Relaxed structures: AlB3N3P

In AlB3N3P, every Al atom was replaced by Ga or In. Each began in the structure of AlB3N3P, and the atoms and the lattice relaxed within its symmetry.

GaB3N3P (P-6m2), held on the lattice of AlB3N3P, relaxed in rev-vdW-DF2 (Quantum ESPRESSO):
{"group": "P-6m2", "cell": {"a": 3.097, "c": 12.68}, "sites": [["B", "1b", 0, 0, 0.5], ["B", "2i", "2/3", "1/3", 0.2679], ["Ga", "1a", 0, 0, 0], ["N", "1d", "1/3", "2/3", 0.5], ["N", "2g", 0, 0, 0.2679], ["P", "1c", "1/3", "2/3", 0]]}
